Relaxed structures: MnN

In MnN, one Mn atom in 16 was replaced by V, Cr or In. All runs used one cell of 32 atoms, in which the atoms and the lattice relaxed.

MnN (I4/mmm), spin-polarized, relaxed in HISS:
{"group": "I4/mmm", "cell": {"a": 3.009, "c": 4.176}, "sites": [["Mn", "2a", 0, 0, 0], ["N", "2b", 0, 0, 0.5]]}

V substituting for Mn in MnN (I4/mmm), 1 in 16, spin-polarized, relaxed in r2SCAN:
{"group": "I4/mmm", "cell": {"a": 8.398, "c": 8.314}, "sites": [["Mn", "2b", 0, 0, 0.5], ["Mn", "4c", 0, 0.5, 0], ["Mn", "8h", 0.25, 0.25, 0.5], ["Mn", "16n", 0, 0.2491, 0.2497], ["N", "4d", 0, 0.5, 0.25], ["N", "4e", 0, 0, 0.2571], ["N", "8f", 0.25, 0.25, 0.25], ["N", "8i", 0, 0.2494, 0], ["N", "8j", 0, 0.2476, 0.5], ["V", "2a", 0, 0, 0]]}

V substituting for Mn in MnN (I4/mmm), 1 in 16, spin-polarized, relaxed in PBEsol:
{"group": "I4/mmm", "cell": {"a": 8.189, "c": 8.081}, "sites": [["Mn", "2b", 0, 0, 0.5], ["Mn", "4c", 0, 0.5, 0], ["Mn", "8h", 0.2491, 0.2491, 0.5], ["Mn", "16n", 0, 0.2474, 0.2487], ["N", "4d", 0, 0.5, 0.25], ["N", "4e", 0, 0, 0.2546], ["N", "8f", 0.25, 0.25, 0.25], ["N", "8i", 0, 0.2518, 0], ["N", "8j", 0, 0.2499, 0.5], ["V", "2a", 0, 0, 0]]}

V substituting for Mn in MnN (I4/mmm), 1 in 16, spin-polarized, relaxed in HISS:
{"group": "I4/mmm", "cell": {"a": 8.51, "c": 8.334}, "sites": [["Mn", "2b", 0, 0, 0.5], ["Mn", "4c", 0, 0.5, 0], ["Mn", "8h", 0.2496, 0.2496, 0.5], ["Mn", "16n", 0, 0.249, 0.2503], ["N", "4d", 0, 0.5, 0.25], ["N", "4e", 0, 0, 0.2592], ["N", "8f", 0.25, 0.25, 0.25], ["N", "8i", 0, 0.2466, 0], ["N", "8j", 0, 0.2373, 0.5], ["V", "2a", 0, 0, 0]]}

V substituting for Mn in MnN (I4/mmm), 1 in 16, spin-polarized, relaxed in HSE06:
{"group": "I4/mmm", "cell": {"a": 8.493, "c": 8.342}, "sites": [["Mn", "2b", 0, 0, 0.5], ["Mn", "4c", 0, 0.5, 0], ["Mn", "8h", 0.2496, 0.2496, 0.5], ["Mn", "16n", 0, 0.249, 0.2499], ["N", "4d", 0, 0.5, 0.25], ["N", "4e", 0, 0, 0.2587], ["N", "8f", 0.25, 0.25, 0.25], ["N", "8i", 0, 0.2472, 0], ["N", "8j", 0, 0.2392, 0.5], ["V", "2a", 0, 0, 0]]}

Cr substituting for Mn in MnN (I4/mmm), 1 in 16, spin-polarized, relaxed in r2SCAN:
{"group": "I4/mmm", "cell": {"a": 8.407, "c": 8.306}, "sites": [["Cr", "2a", 0, 0, 0], ["Mn", "2b", 0, 0, 0.5], ["Mn", "4c", 0, 0.5, 0], ["Mn", "8h", 0.2498, 0.2498, 0], ["Mn", "16n", 0, 0.2494, 0.2495], ["N", "4d", 0, 0.5, 0.25], ["N", "4e", 0, 0, 0.2511], ["N", "8f", 0.25, 0.25, 0.25], ["N", "8i", 0, 0.2488, 0], ["N", "8j", 0, 0.2493, 0.5]]}

Cr substituting for Mn in MnN (I4/mmm), 1 in 16, spin-polarized, relaxed in PBEsol:
{"group": "I4/mmm", "cell": {"a": 8.205, "c": 8.068}, "sites": [["Cr", "2a", 0, 0, 0], ["Mn", "2b", 0, 0, 0.5], ["Mn", "4c", 0, 0.5, 0], ["Mn", "8h", 0.249, 0.249, 0.5], ["Mn", "16n", 0, 0.2489, 0.249], ["N", "4d", 0, 0.5, 0.25], ["N", "4e", 0, 0, 0.2525], ["N", "8f", 0.25, 0.25, 0.25], ["N", "8i", 0, 0.2499, 0], ["N", "8j", 0, 0.2503, 0.5]]}

Cr substituting for Mn in MnN (I4/mmm), 1 in 16, spin-polarized, relaxed in HISS:
{"group": "I4/mmm", "cell": {"a": 8.58, "c": 8.171}, "sites": [["Cr", "2a", 0, 0, 0], ["Mn", "2b", 0, 0, 0.5], ["Mn", "4c", 0, 0.5, 0], ["Mn", "8h", 0.2476, 0.2476, 0], ["Mn", "16n", 0, 0.2497, 0.2506], ["N", "4d", 0, 0.5, 0.25], ["N", "4e", 0, 0, 0.2573], ["N", "8f", 0.25, 0.25, 0.25], ["N", "8i", 0, 0.2396, 0], ["N", "8j", 0, 0.2548, 0.5]]}

Cr substituting for Mn in MnN (I4/mmm), 1 in 16, spin-polarized, relaxed in HSE06:
{"group": "I4/mmm", "cell": {"a": 8.521, "c": 8.27}, "sites": [["Cr", "2a", 0, 0, 0], ["Mn", "2b", 0, 0, 0.5], ["Mn", "4c", 0, 0.5, 0], ["Mn", "8h", 0.2493, 0.2493, 0], ["Mn", "16n", 0, 0.2496, 0.2497], ["N", "4d", 0, 0.5, 0.25], ["N", "4e", 0, 0, 0.2553], ["N", "8f", 0.25, 0.25, 0.25], ["N", "8i", 0, 0.2443, 0], ["N", "8j", 0, 0.2425, 0.5]]}

In substituting for Mn in MnN (I4/mmm), 1 in 16, spin-polarized, relaxed in r2SCAN:
{"group": "I4/mmm", "cell": {"a": 8.499, "c": 8.411}, "sites": [["In", "2a", 0, 0, 0], ["Mn", "2b", 0, 0, 0.5], ["Mn", "4c", 0, 0.5, 0], ["Mn", "8h", 0.2484, 0.2484, 0.5], ["Mn", "16n", 0, 0.2533, 0.255], ["N", "4d", 0, 0.5, 0.25], ["N", "4e", 0, 0, 0.2613], ["N", "8f", 0.25, 0.25, 0.25], ["N", "8i", 0, 0.2622, 0], ["N", "8j", 0, 0.2494, 0.5]]}

In substituting for Mn in MnN (I4/mmm), 1 in 16, spin-polarized, relaxed in PBEsol:
{"group": "I4/mmm", "cell": {"a": 8.298, "c": 8.196}, "sites": [["In", "2a", 0, 0, 0], ["Mn", "2b", 0, 0, 0.5], ["Mn", "4c", 0, 0.5, 0], ["Mn", "8h", 0.2449, 0.2449, 0.5], ["Mn", "16n", 0, 0.2558, 0.257], ["N", "4d", 0, 0.5, 0.25], ["N", "4e", 0, 0, 0.2636], ["N", "8f", 0.25, 0.25, 0.25], ["N", "8i", 0, 0.2633, 0], ["N", "8j", 0, 0.2509, 0.5]]}

In substituting for Mn in MnN (I4/mmm), 1 in 16, spin-polarized, relaxed in HISS:
{"group": "I4/mmm", "cell": {"a": 8.583, "c": 8.385}, "sites": [["In", "2a", 0, 0, 0], ["Mn", "2b", 0, 0, 0.5], ["Mn", "4c", 0, 0.5, 0], ["Mn", "8h", 0.2472, 0.2472, 0.5], ["Mn", "16n", 0, 0.2521, 0.2527], ["N", "4d", 0, 0.5, 0.25], ["N", "4e", 0, 0, 0.2622], ["N", "8f", 0.25, 0.25, 0.25], ["N", "8i", 0, 0.2605, 0], ["N", "8j", 0, 0.2356, 0.5]]}

In substituting for Mn in MnN (I4/mmm), 1 in 16, spin-polarized, relaxed in HSE06:
{"group": "I4/mmm", "cell": {"a": 8.573, "c": 8.406}, "sites": [["In", "2a", 0, 0, 0], ["Mn", "2b", 0, 0, 0.5], ["Mn", "4c", 0, 0.5, 0], ["Mn", "8h", 0.2472, 0.2472, 0.5], ["Mn", "16n", 0, 0.2525, 0.2533], ["N", "4d", 0, 0.5, 0.25], ["N", "4e", 0, 0, 0.2624], ["N", "8f", 0.25, 0.25, 0.25], ["N", "8i", 0, 0.2612, 0], ["N", "8j", 0, 0.2376, 0.5]]}
